Relaxed structures: MgZnO2

One point defect at a time was put into strained MgZnO2: Zn vacancy; Mg-on-Zn antisite. The perfect cell has 32 atoms. Its lattice was held, and the atoms relaxed.

MgZnO2 (P4/mmm), under -0.75% of biaxial strain in the (001) plane, relaxed in PBEsol (Quantum ESPRESSO):
{"group": "P4/mmm", "cell": {"a": 2.981, "c": 4.263}, "sites": [["Mg", "1d", 0.5, 0.5, 0.5], ["O", "1b", 0, 0, 0.5], ["O", "1c", 0.5, 0.5, 0], ["Zn", "1a", 0, 0, 0]]}

MgZnO2 (P4/mmm), under -0.75% of biaxial strain in the (001) plane, relaxed in optB88-vdW (VASP):
{"group": "P4/mmm", "cell": {"a": 2.981, "c": 4.327}, "sites": [["Mg", "1d", 0.5, 0.5, 0.5], ["O", "1b", 0, 0, 0.5], ["O", "1c", 0.5, 0.5, 0], ["Zn", "1a", 0, 0, 0]]}

MgZnO2 (P4/mmm), under -0.75% of biaxial strain in the (001) plane, relaxed in WC (SIESTA):
{"group": "P4/mmm", "cell": {"a": 2.981, "c": 4.279}, "sites": [["Mg", "1d", 0.5, 0.5, 0.5], ["O", "1b", 0, 0, 0.5], ["O", "1c", 0.5, 0.5, 0], ["Zn", "1a", 0, 0, 0]]}

A neutral Mg-on-Zn antisite in MgZnO2 (P4/mmm), under -0.75% of biaxial strain in the (001) plane, 32-atom cell, relaxed in PBEsol (Quantum ESPRESSO):
{"group": "I4/mmm", "cell": {"a": 8.432, "c": 8.525}, "sites": [["Mg", "2a", 0, 0, 0], ["Mg", "16n", 0, 0.2501, 0.2503], ["O", "4d", 0, 0.5, 0.25], ["O", "4e", 0, 0, 0.2464], ["O", "8f", 0.25, 0.25, 0.25], ["O", "8i", 0, 0.248, 0], ["O", "8j", 0, 0.2497, 0.5], ["Zn", "2b", 0, 0, 0.5], ["Zn", "4c", 0, 0.5, 0], ["Zn", "8h", 0.2496, 0.2496, 0]]}

A neutral Mg-on-Zn antisite in MgZnO2 (P4/mmm), under -0.75% of biaxial strain in the (001) plane, 32-atom cell, relaxed in optB88-vdW (VASP):
{"group": "I4/mmm", "cell": {"a": 8.432, "c": 8.653}, "sites": [["Mg", "2a", 0, 0, 0], ["Mg", "16n", 0, 0.25, 0.25], ["O", "4d", 0, 0.5, 0.25], ["O", "4e", 0, 0, 0.2447], ["O", "8f", 0.25, 0.25, 0.25], ["O", "8i", 0, 0.2472, 0], ["O", "8j", 0, 0.2494, 0.5], ["Zn", "2b", 0, 0, 0.5], ["Zn", "4c", 0, 0.5, 0], ["Zn", "8h", 0.2495, 0.2495, 0]]}

A neutral Mg-on-Zn antisite in MgZnO2 (P4/mmm), under -0.75% of biaxial strain in the (001) plane, 32-atom cell, relaxed in WC (SIESTA):
{"group": "I4/mmm", "cell": {"a": 8.432, "c": 8.558}, "sites": [["Mg", "2a", 0, 0, 0], ["Mg", "16n", 0, 0.2503, 0.2505], ["O", "4d", 0, 0.5, 0.25], ["O", "4e", 0, 0, 0.2469], ["O", "8f", 0.25, 0.25, 0.25], ["O", "8i", 0, 0.2488, 0], ["O", "8j", 0, 0.2496, 0.5], ["Zn", "2b", 0, 0, 0.5], ["Zn", "4c", 0, 0.5, 0], ["Zn", "8h", 0.2499, 0.2499, 0]]}
